Relaxed structures: LiF

In LiF, a fraction x of the Li atoms was replaced by K. Every composition used one cell of 8 atoms with 4 of these sites, and the atoms and the lattice relaxed.

LiF (Fm-3m), relaxed in LDA (VASP):
{"group": "Fm-3m", "cell": {"a": 3.92}, "sites": [["F", "4b", 0, 0, 0.5], ["Li", "4a", 0, 0, 0]]}

LiF (Fm-3m), relaxed in optB88-vdW (CP2K):
{"group": "Fm-3m", "cell": {"a": 4.035}, "sites": [["F", "4b", 0, 0, 0.5], ["Li", "4a", 0, 0, 0]]}

KLi3F4 (Pm-3m), unstable to distortion according to a learned potential, relaxed in PBEsol (Quantum ESPRESSO):
{"group": "Pm-3m", "cell": {"a": 4.608}, "sites": [["F", "1b", 0.5, 0.5, 0.5], ["F", "3d", 0, 0, 0.5], ["K", "1a", 0, 0, 0], ["Li", "3c", 0, 0.5, 0.5]]}

KLi3F4 (Pm-3m), unstable to distortion according to a learned potential, relaxed in LDA (VASP):
{"group": "Pm-3m", "cell": {"a": 4.53}, "sites": [["F", "1b", 0.5, 0.5, 0.5], ["F", "3d", 0, 0, 0.5], ["K", "1a", 0, 0, 0], ["Li", "3c", 0, 0.5, 0.5]]}

KLi3F4 (Pm-3m), unstable to distortion according to a learned potential, relaxed in r2SCAN (VASP):
{"group": "Pm-3m", "cell": {"a": 4.622}, "sites": [["F", "1b", 0.5, 0.5, 0.5], ["F", "3d", 0, 0, 0.5], ["K", "1a", 0, 0, 0], ["Li", "3c", 0, 0.5, 0.5]]}

KLiF2 (P4/mmm), relaxed in PBEsol (Quantum ESPRESSO):
{"group": "P4/mmm", "cell": {"a": 3.481, "c": 4.9}, "sites": [["F", "1b", 0, 0, 0.5], ["F", "1c", 0.5, 0.5, 0], ["K", "1d", 0.5, 0.5, 0.5], ["Li", "1a", 0, 0, 0]]}

KLiF2 (P4/mmm), relaxed in LDA (VASP):
{"group": "P4/mmm", "cell": {"a": 3.418, "c": 4.813}, "sites": [["F", "1b", 0, 0, 0.5], ["F", "1c", 0.5, 0.5, 0], ["K", "1d", 0.5, 0.5, 0.5], ["Li", "1a", 0, 0, 0]]}

KLiF2 (P4/mmm), relaxed in r2SCAN (VASP):
{"group": "P4/mmm", "cell": {"a": 3.497, "c": 4.928}, "sites": [["F", "1b", 0, 0, 0.5], ["F", "1c", 0.5, 0.5, 0], ["K", "1d", 0.5, 0.5, 0.5], ["Li", "1a", 0, 0, 0]]}

K3LiF4 (Pm-3m), unstable to distortion according to a learned potential, relaxed in PBEsol (Quantum ESPRESSO):
{"group": "Pm-3m", "cell": {"a": 5.128}, "sites": [["F", "1a", 0, 0, 0], ["F", "3c", 0, 0.5, 0.5], ["K", "3d", 0, 0, 0.5], ["Li", "1b", 0.5, 0.5, 0.5]]}

K3LiF4 (Pm-3m), unstable to distortion according to a learned potential, relaxed in LDA (VASP):
{"group": "Pm-3m", "cell": {"a": 5.024}, "sites": [["F", "1a", 0, 0, 0], ["F", "3c", 0, 0.5, 0.5], ["K", "3d", 0, 0, 0.5], ["Li", "1b", 0.5, 0.5, 0.5]]}

K3LiF4 (Pm-3m), unstable to distortion according to a learned potential, relaxed in r2SCAN (VASP):
{"group": "Pm-3m", "cell": {"a": 5.154}, "sites": [["F", "1a", 0, 0, 0], ["F", "3c", 0, 0.5, 0.5], ["K", "3d", 0, 0, 0.5], ["Li", "1b", 0.5, 0.5, 0.5]]}

K3LiF4 (Pm-3m), unstable to distortion according to a learned potential, relaxed in optB88-vdW (CP2K):
{"group": "Pm-3m", "cell": {"a": 5.165}, "sites": [["F", "1a", 0, 0, 0], ["F", "3c", 0, 0.5, 0.5], ["K", "3d", 0, 0, 0.5], ["Li", "1b", 0.5, 0.5, 0.5]]}

KF (Fm-3m), relaxed in LDA (VASP):
{"group": "Fm-3m", "cell": {"a": 5.171}, "sites": [["F", "4b", 0, 0, 0.5], ["K", "4a", 0, 0, 0]]}

KF (Fm-3m), relaxed in optB88-vdW (CP2K):
{"group": "Fm-3m", "cell": {"a": 5.323}, "sites": [["F", "4b", 0, 0, 0.5], ["K", "4a", 0, 0, 0]]}
